Relaxed structures: MoNi14Ga

One point defect at a time was put into MoNi14Ga: Ni vacancy (site 1 of 5); Ni vacancy (site 2 of 5); H interstitial. The perfect cell has 32 atoms. Its lattice was held, and the atoms relaxed.

MoNi14Ga (P4/mmm), spin-polarized, relaxed in r2SCAN:
{"group": "P4/mmm", "cell": {"a": 4.99, "c": 7.018}, "sites": [["Ga", "1c", 0.5, 0.5, 0], ["Mo", "1a", 0, 0, 0], ["Ni", "1b", 0, 0, 0.5], ["Ni", "1d", 0.5, 0.5, 0.5], ["Ni", "2e", 0, 0.5, 0.5], ["Ni", "2f", 0, 0.5, 0], ["Ni", "8r", 0.2502, 0.2502, 0.2553]]}

MoNi14Ga (P4/mmm), spin-polarized, relaxed in PBEsol:
{"group": "P4/mmm", "cell": {"a": 4.973, "c": 6.987}, "sites": [["Ga", "1c", 0.5, 0.5, 0], ["Mo", "1a", 0, 0, 0], ["Ni", "1b", 0, 0, 0.5], ["Ni", "1d", 0.5, 0.5, 0.5], ["Ni", "2e", 0, 0.5, 0.5], ["Ni", "2f", 0, 0.5, 0], ["Ni", "8r", 0.2498, 0.2498, 0.2543]]}

A neutral Ni vacancy (site 1 of 5) in MoNi14Ga (P4/mmm), 32-atom cell, spin-polarized, relaxed in r2SCAN:
{"group": "I4/mmm", "cell": {"a": 7.057, "c": 14.037}, "sites": [["Ga", "4d", 0, 0.5, 0.25], ["Mo", "4e", 0, 0, 0.2498], ["Ni", "2b", 0, 0, 0.5], ["Ni", "4c", 0, 0.5, 0], ["Ni", "8f", 0.25, 0.25, 0.25], ["Ni", "8h", 0.249, 0.249, 0], ["Ni", "16n", 0, 0.2466, 0.1201], ["Ni", "16n", 0, 0.251, 0.3775]]}

A neutral Ni vacancy (site 1 of 5) in MoNi14Ga (P4/mmm), 32-atom cell, spin-polarized, relaxed in PBEsol:
{"group": "I4/mmm", "cell": {"a": 7.032, "c": 13.973}, "sites": [["Ga", "4d", 0, 0.5, 0.25], ["Mo", "4e", 0, 0, 0.2495], ["Ni", "2b", 0, 0, 0.5], ["Ni", "4c", 0, 0.5, 0], ["Ni", "8f", 0.25, 0.25, 0.25], ["Ni", "8h", 0.2498, 0.2498, 0], ["Ni", "16n", 0, 0.2468, 0.1208], ["Ni", "16n", 0, 0.2507, 0.3772]]}

A neutral Ni vacancy (site 2 of 5) in MoNi14Ga (P4/mmm), 32-atom cell, spin-polarized, relaxed in r2SCAN:
{"group": "I4/mmm", "cell": {"a": 7.057, "c": 14.037}, "sites": [["Ga", "4e", 0, 0, 0.2513], ["Mo", "4d", 0, 0.5, 0.25], ["Ni", "2a", 0, 0, 0], ["Ni", "4c", 0, 0.5, 0], ["Ni", "8f", 0.25, 0.25, 0.25], ["Ni", "8h", 0.2486, 0.2486, 0], ["Ni", "16n", 0, 0.247, 0.3805], ["Ni", "16n", 0, 0.2506, 0.1229]]}

A neutral Ni vacancy (site 2 of 5) in MoNi14Ga (P4/mmm), 32-atom cell, spin-polarized, relaxed in PBEsol:
{"group": "I4/mmm", "cell": {"a": 7.032, "c": 13.973}, "sites": [["Ga", "4e", 0, 0, 0.2514], ["Mo", "4d", 0, 0.5, 0.25], ["Ni", "2a", 0, 0, 0], ["Ni", "4c", 0, 0.5, 0], ["Ni", "8f", 0.25, 0.25, 0.25], ["Ni", "8h", 0.2474, 0.2474, 0], ["Ni", "16n", 0, 0.2476, 0.3805], ["Ni", "16n", 0, 0.251, 0.1235]]}

A neutral H interstitial in MoNi14Ga (P4/mmm), 32-atom cell, spin-polarized, relaxed in r2SCAN:
{"group": "Fmm2", "cell": {"a": 9.981, "b": 9.981, "c": 14.037}, "sites": [["Ga", "8c", 0, 0.2493, 0.743], ["H", "4a", 0, 0, 0.3676], ["Mo", "8d", 0.248, 0, 0.7416], ["Ni", "4a", 0, 0, 0.2413], ["Ni", "4a", 0, 0, 0.4954], ["Ni", "4a", 0, 0, 0.7426], ["Ni", "4a", 0, 0, 0.9932], ["Ni", "8b", 0.25, 0.25, 0.2427], ["Ni", "8b", 0.25, 0.25, 0.4933], ["Ni", "8c", 0, 0.2488, 0.9931], ["Ni", "8d", 0.2487, 0, 0.9938], ["Ni", "16e", 0.125, 0.125, 0.8701], ["Ni", "16e", 0.1251, 0.1259, 0.1159], ["Ni", "16e", 0.1252, 0.1262, 0.6154], ["Ni", "16e", 0.1276, 0.1275, 0.3703]]}

A neutral H interstitial in MoNi14Ga (P4/mmm), 32-atom cell, spin-polarized, relaxed in PBEsol:
{"group": "Fmm2", "cell": {"a": 9.945, "b": 9.945, "c": 13.973}, "sites": [["Ga", "8c", 0, 0.2493, 0.7428], ["H", "4a", 0, 0, 0.3693], ["Mo", "8d", 0.2483, 0, 0.7418], ["Ni", "4a", 0, 0, 0.2411], ["Ni", "4a", 0, 0, 0.4953], ["Ni", "4a", 0, 0, 0.7424], ["Ni", "4a", 0, 0, 0.9931], ["Ni", "8b", 0.25, 0.25, 0.2426], ["Ni", "8b", 0.25, 0.25, 0.4933], ["Ni", "8c", 0, 0.2488, 0.9932], ["Ni", "8d", 0.2486, 0, 0.9936], ["Ni", "16e", 0.1248, 0.1242, 0.8698], ["Ni", "16e", 0.125, 0.125, 0.1161], ["Ni", "16e", 0.1253, 0.1253, 0.6156], ["Ni", "16e", 0.1276, 0.1271, 0.37]]}
